Relaxed structures: HfZr4Ti3Si8

Biaxial strain was applied to HfZr4Ti3Si8 in the (001) plane. Positive strain is tensile. Indices refer to the conventional cell of the ordered crystal (Pm). The atoms and the rest of the lattice relaxed, so that the only stress is the imposed one.

HfZr4Ti3Si8 (Pm), -1.5% biaxial strain in the (001) plane, relaxed in PBE (VASP):
{"group": "Pm", "cell": {"a": 6.73, "b": 3.685, "c": 10.506, "beta": 90.24}, "sites": [["Hf", "1b", 0.3234, 0.5, 0.1895], ["Si", "1a", 0.0268, 0, 0.1802], ["Si", "1a", 0.0356, 0, 0.6769], ["Si", "1a", 0.5562, 0, 0.0759], ["Si", "1a", 0.559, 0, 0.5643], ["Si", "1b", 0.4605, 0.5, 0.9366], ["Si", "1b", 0.4706, 0.5, 0.4272], ["Si", "1b", 0.9392, 0.5, 0.3201], ["Si", "1b", 0.9551, 0.5, 0.8187], ["Ti", "1a", 0.6734, 0, 0.3121], ["Ti", "1b", 0.8246, 0.5, 0.0626], ["Ti", "1b", 0.8282, 0.5, 0.5607], ["Zr", "1a", 0.1713, 0, 0.9406], ["Zr", "1a", 0.173, 0, 0.4356], ["Zr", "1a", 0.673, 0, 0.813], ["Zr", "1b", 0.3302, 0.5, 0.686]]}

HfZr4Ti3Si8 (Pm), -0.75% biaxial strain in the (001) plane, relaxed in PBE (VASP):
{"group": "Pm", "cell": {"a": 6.781, "b": 3.713, "c": 10.465, "beta": 90.23}, "sites": [["Hf", "1b", 0.3221, 0.5, 0.1891], ["Si", "1a", 0.0266, 0, 0.1798], ["Si", "1a", 0.0354, 0, 0.6767], ["Si", "1a", 0.5555, 0, 0.0762], ["Si", "1a", 0.5584, 0, 0.5645], ["Si", "1b", 0.4609, 0.5, 0.9362], ["Si", "1b", 0.4709, 0.5, 0.4269], ["Si", "1b", 0.9398, 0.5, 0.3204], ["Si", "1b", 0.9552, 0.5, 0.8191], ["Ti", "1a", 0.6747, 0, 0.3126], ["Ti", "1b", 0.8235, 0.5, 0.0631], ["Ti", "1b", 0.8271, 0.5, 0.5611], ["Zr", "1a", 0.1725, 0, 0.94], ["Zr", "1a", 0.1741, 0, 0.4351], ["Zr", "1a", 0.6741, 0, 0.8134], ["Zr", "1b", 0.3293, 0.5, 0.6857]]}

HfZr4Ti3Si8 (Pm), +0.75% biaxial strain in the (001) plane, relaxed in PBE (VASP):
{"group": "Pm", "cell": {"a": 6.883, "b": 3.769, "c": 10.383, "beta": 90.24}, "sites": [["Hf", "1b", 0.3192, 0.5, 0.1881], ["Si", "1a", 0.0261, 0, 0.1791], ["Si", "1a", 0.0348, 0, 0.6763], ["Si", "1a", 0.5539, 0, 0.077], ["Si", "1a", 0.5569, 0, 0.5648], ["Si", "1b", 0.4618, 0.5, 0.9354], ["Si", "1b", 0.4715, 0.5, 0.4263], ["Si", "1b", 0.9413, 0.5, 0.3209], ["Si", "1b", 0.9554, 0.5, 0.82], ["Ti", "1a", 0.6775, 0, 0.3135], ["Ti", "1b", 0.8211, 0.5, 0.0641], ["Ti", "1b", 0.8245, 0.5, 0.5618], ["Zr", "1a", 0.1753, 0, 0.9388], ["Zr", "1a", 0.1766, 0, 0.4343], ["Zr", "1a", 0.6765, 0, 0.8143], ["Zr", "1b", 0.3273, 0.5, 0.6851]]}

HfZr4Ti3Si8 (Pm), +1.5% biaxial strain in the (001) plane, relaxed in PBE (VASP):
{"group": "Pm", "cell": {"a": 6.935, "b": 3.797, "c": 10.341, "beta": 90.24}, "sites": [["Hf", "1b", 0.3176, 0.5, 0.1877], ["Si", "1a", 0.0258, 0, 0.1787], ["Si", "1a", 0.0344, 0, 0.676], ["Si", "1a", 0.553, 0, 0.0775], ["Si", "1a", 0.5561, 0, 0.565], ["Si", "1b", 0.4624, 0.5, 0.9351], ["Si", "1b", 0.472, 0.5, 0.426], ["Si", "1b", 0.9421, 0.5, 0.3212], ["Si", "1b", 0.9557, 0.5, 0.8204], ["Ti", "1a", 0.6792, 0, 0.314], ["Ti", "1b", 0.8198, 0.5, 0.0647], ["Ti", "1b", 0.8231, 0.5, 0.5622], ["Zr", "1a", 0.1769, 0, 0.9382], ["Zr", "1a", 0.1781, 0, 0.4338], ["Zr", "1a", 0.6778, 0, 0.8147], ["Zr", "1b", 0.3262, 0.5, 0.6848]]}

HfZr4Ti3Si8 (Pm), +1.5% biaxial strain in the (001) plane, other dimensions held, relaxed in PBE (VASP):
{"group": "Pm", "cell": {"a": 6.935, "b": 3.797, "c": 10.424, "beta": 90.24}, "sites": [["Hf", "1b", 0.3189, 0.5, 0.1879], ["Si", "1a", 0.0265, 0, 0.179], ["Si", "1a", 0.0348, 0, 0.6762], ["Si", "1a", 0.5536, 0, 0.0771], ["Si", "1a", 0.5565, 0, 0.5649], ["Si", "1b", 0.4619, 0.5, 0.9352], ["Si", "1b", 0.4713, 0.5, 0.4262], ["Si", "1b", 0.9417, 0.5, 0.321], ["Si", "1b", 0.9555, 0.5, 0.8202], ["Ti", "1a", 0.6782, 0, 0.3137], ["Ti", "1b", 0.8207, 0.5, 0.0644], ["Ti", "1b", 0.8239, 0.5, 0.562], ["Zr", "1a", 0.1759, 0, 0.9386], ["Zr", "1a", 0.177, 0, 0.4341], ["Zr", "1a", 0.677, 0, 0.8144], ["Zr", "1b", 0.3269, 0.5, 0.685]]}
